Relaxed structures: NbS

A uniaxial stress strained NbS along [11-20]. Positive strain is tensile. The atoms and the rest of the lattice relaxed, so that the only stress is the imposed one.

NbS (P63/mmc), relaxed in r2SCAN (our DFT code):
{"group": "P6_3/mmc", "cell": {"a": 3.297, "c": 6.633}, "sites": [["Nb", "2a", 0, 0, 0], ["S", "2c", "1/3", "2/3", 0.25]]}

NbS (P63/mmc), relaxed in r2SCAN+SOC (our DFT code):
{"group": "P6_3/mmc", "cell": {"a": 3.297, "c": 6.632}, "sites": [["Nb", "2a", 0, 0, 0], ["S", "2c", "1/3", "2/3", 0.25]]}

NbS (P63/mmc), relaxed in HSE06 (our DFT code):
{"group": "P6_3/mmc", "cell": {"a": 3.27, "c": 6.591}, "sites": [["Nb", "2a", 0, 0, 0], ["S", "2c", "1/3", "2/3", 0.25]]}

NbS (P63/mmc), -0.75% uniaxial strain along [11-20], relaxed in r2SCAN (our DFT code):
{"group": "Cmcm", "cell": {"a": 3.272, "b": 5.728, "c": 6.645}, "sites": [["Nb", "4a", 0, 0, 0], ["S", "4c", 0, 0.3318, 0.25]]}

NbS (P63/mmc), -0.75% uniaxial strain along [11-20], relaxed in PBEsol (our DFT code):
{"group": "Cmcm", "cell": {"a": 3.229, "b": 5.656, "c": 6.611}, "sites": [["Nb", "4a", 0, 0, 0], ["S", "4c", 0, 0.3317, 0.25]]}

NbS (P63/mmc), -0.75% uniaxial strain along [11-20], relaxed in r2SCAN+SOC (our DFT code):
{"group": "Cmcm", "cell": {"a": 3.272, "b": 5.729, "c": 6.644}, "sites": [["Nb", "4a", 0, 0, 0], ["S", "4c", 0, 0.3319, 0.25]]}

NbS (P63/mmc), -0.75% uniaxial strain along [11-20], relaxed in HSE06 (our DFT code):
{"group": "Cmcm", "cell": {"a": 3.245, "b": 5.682, "c": 6.602}, "sites": [["Nb", "4a", 0, 0, 0], ["S", "4c", 0, 0.332, 0.25]]}

NbS (P63/mmc), -0.75% uniaxial strain along [11-20], relaxed in optB88-vdW (CP2K):
{"group": "Cmcm", "cell": {"a": 3.276, "b": 5.734, "c": 6.697}, "sites": [["Nb", "4a", 0, 0, 0], ["S", "4c", 0, 0.3319, 0.25]]}

NbS (P63/mmc), -1.5% uniaxial strain along [11-20], relaxed in r2SCAN (our DFT code):
{"group": "Cmcm", "cell": {"a": 3.247, "b": 5.746, "c": 6.657}, "sites": [["Nb", "4a", 0, 0, 0], ["S", "4c", 0, 0.3303, 0.25]]}

NbS (P63/mmc), -1.5% uniaxial strain along [11-20], relaxed in PBEsol (our DFT code):
{"group": "Cmcm", "cell": {"a": 3.205, "b": 5.677, "c": 6.621}, "sites": [["Nb", "4a", 0, 0, 0], ["S", "4c", 0, 0.33, 0.25]]}

NbS (P63/mmc), -1.5% uniaxial strain along [11-20], relaxed in r2SCAN+SOC (our DFT code):
{"group": "Cmcm", "cell": {"a": 3.248, "b": 5.747, "c": 6.656}, "sites": [["Nb", "4a", 0, 0, 0], ["S", "4c", 0, 0.3304, 0.25]]}

NbS (P63/mmc), -1.5% uniaxial strain along [11-20], relaxed in HSE06 (our DFT code):
{"group": "Cmcm", "cell": {"a": 3.221, "b": 5.699, "c": 6.613}, "sites": [["Nb", "4a", 0, 0, 0], ["S", "4c", 0, 0.3306, 0.25]]}

NbS (P63/mmc), -1.5% uniaxial strain along [11-20], relaxed in optB88-vdW (CP2K):
{"group": "Cmcm", "cell": {"a": 3.251, "b": 5.752, "c": 6.709}, "sites": [["Nb", "4a", 0, 0, 0], ["S", "4c", 0, 0.3304, 0.25]]}

NbS (P63/mmc), -2.25% uniaxial strain along [11-20], relaxed in r2SCAN (our DFT code):
{"group": "Cmcm", "cell": {"a": 3.223, "b": 5.764, "c": 6.67}, "sites": [["Nb", "4a", 0, 0, 0], ["S", "4c", 0, 0.3288, 0.25]]}

NbS (P63/mmc), -2.25% uniaxial strain along [11-20], relaxed in PBEsol (our DFT code):
{"group": "Cmcm", "cell": {"a": 3.18, "b": 5.697, "c": 6.632}, "sites": [["Nb", "4a", 0, 0, 0], ["S", "4c", 0, 0.3285, 0.25]]}

NbS (P63/mmc), -2.25% uniaxial strain along [11-20], relaxed in r2SCAN+SOC (our DFT code):
{"group": "Cmcm", "cell": {"a": 3.223, "b": 5.766, "c": 6.669}, "sites": [["Nb", "4a", 0, 0, 0], ["S", "4c", 0, 0.3288, 0.25]]}

NbS (P63/mmc), -2.25% uniaxial strain along [11-20], relaxed in HSE06 (our DFT code):
{"group": "Cmcm", "cell": {"a": 3.196, "b": 5.717, "c": 6.623}, "sites": [["Nb", "4a", 0, 0, 0], ["S", "4c", 0, 0.329, 0.25]]}

NbS (P63/mmc), -2.25% uniaxial strain along [11-20], relaxed in optB88-vdW (CP2K):
{"group": "Cmcm", "cell": {"a": 3.226, "b": 5.77, "c": 6.721}, "sites": [["Nb", "4a", 0, 0, 0], ["S", "4c", 0, 0.3289, 0.25]]}

NbS (P63/mmc), -2.25% uniaxial strain along [11-20], other dimensions held, relaxed in r2SCAN (our DFT code):
{"group": "Cmcm", "cell": {"a": 3.223, "b": 5.71, "c": 6.633}, "sites": [["Nb", "4a", 0, 0, 0], ["S", "4c", 0, 0.33, 0.25]]}

NbS (P63/mmc), -2.25% uniaxial strain along [11-20], other dimensions held, relaxed in PBEsol (our DFT code):
{"group": "Cmcm", "cell": {"a": 3.18, "b": 5.636, "c": 6.6}, "sites": [["Nb", "4a", 0, 0, 0], ["S", "4c", 0, 0.3299, 0.25]]}

NbS (P63/mmc), -2.25% uniaxial strain along [11-20], other dimensions held, relaxed in r2SCAN+SOC (our DFT code):
{"group": "Cmcm", "cell": {"a": 3.223, "b": 5.711, "c": 6.632}, "sites": [["Nb", "4a", 0, 0, 0], ["S", "4c", 0, 0.3301, 0.25]]}

NbS (P63/mmc), -2.25% uniaxial strain along [11-20], other dimensions held, relaxed in HSE06 (our DFT code):
{"group": "Cmcm", "cell": {"a": 3.196, "b": 5.664, "c": 6.591}, "sites": [["Nb", "4a", 0, 0, 0], ["S", "4c", 0, 0.3302, 0.25]]}

NbS (P63/mmc), -2.25% uniaxial strain along [11-20], other dimensions held, relaxed in optB88-vdW (CP2K):
{"group": "Cmcm", "cell": {"a": 3.226, "b": 5.717, "c": 6.685}, "sites": [["Nb", "4a", 0, 0, 0], ["S", "4c", 0, 0.3301, 0.25]]}
